Tetragonal YAl2Ge from first principles

This crystal was modelled from YIn2Ge (P4/mmm) by replacing In by Al.

Method
Our DFT code relaxed the cell in r2SCAN, with our DFT code's soft PAW datasets, plane waves to 500 eV, Gaussian smearing of 0.1 eV. A copy was also relaxed with PBEsol (our DFT code).

Computing times, on virtual CPUs of a shared AMD EPYC server
Method | k-points | One run
r2SCAN (our DFT code) | 9×9×8 | 28 s on 1 CPU
PBEsol (our DFT code) | 9×9×8 | 17 s on 1 CPU
SCAN (GPAW) | 9×9×8 | not given
HSE06 (our DFT code) | 7×7×7 | 30 s on 2 CPUs
MN12-SX (VASP) | 8×8×8 | not given
One run is the wall time to compute the 4-atom cell from scratch, at fixed geometry with those k-points, plus any analysis of its bands, orbitals and charges, which differs between methods. MN12-SX (VASP) takes its exact exchange from every second k-point along each axis.

A machine-learned potential finds that this structure, once disturbed, distorts and gains at least 18 meV per atom. The plasma energy is the unscreened one, from the bands' slopes on the Fermi surface, which was sampled on a fine grid of its own, and not on the k-mesh. It is not the plasmon's energy, which is shifted by transitions between bands. Among metals that have been measured, Drude fits to optical data mostly come within 10% of such values for simple and noble metals. They are up to about 40% lower for transition metals and their compounds, and lower still for strongly correlated ones. The mean over directions is a root mean square. The product ρλ of resistivity and mean free path follows from the Fermi surface alone, which was sampled on a fine grid of its own, and not on the k-mesh. It assumes one mean free path λ for all electrons, and gives neither ρ nor λ by itself. The smaller it is, the less resistivity a thin film's or wire's surfaces add. As a guide to real films it is rough: among metals that have been measured, fits to resistivity against thickness match it for some, and are larger for most, at times tenfold. The mean over directions is a harmonic one.

Structure
data_YAl2Ge
_symmetry_space_group_name_H-M 'P4/mmm'
_symmetry_Int_Tables_number 123
_cell_length_a 4.145
_cell_length_b 4.145
_cell_length_c 4.52
_cell_angle_alpha 90
_cell_angle_beta 90
_cell_angle_gamma 90
loop_
_atom_site_label
_atom_site_fract_x
_atom_site_fract_y
_atom_site_fract_z
Ge1 0.5 0.5 0
Y1 0 0 0
Al1 0 0.5 0.5

Properties
Property | Method and value
Formation energy (eV/atom) | r2SCAN gives −0.424, PBEsol gives −0.473
Volume per atom (Å³) | r2SCAN gives 19.41, PBEsol gives 18.98
Drude plasma energy (mean over directions), in eV | r2SCAN gives 6.48, PBEsol gives 6.40
Resistivity times mean free path, ρλ (mean over directions), in 10⁻¹⁶ Ω m² | r2SCAN gives 12.0, PBEsol gives 11.8

It has no band gap in r2SCAN, and the states at the Fermi level are mainly Al p and Y d. It has none in HSE06 or MN12-SX either.

Stability
At 0 K, PBEsol finds it unstable, with imaginary vibration at the zone centre (down to 50i cm⁻¹).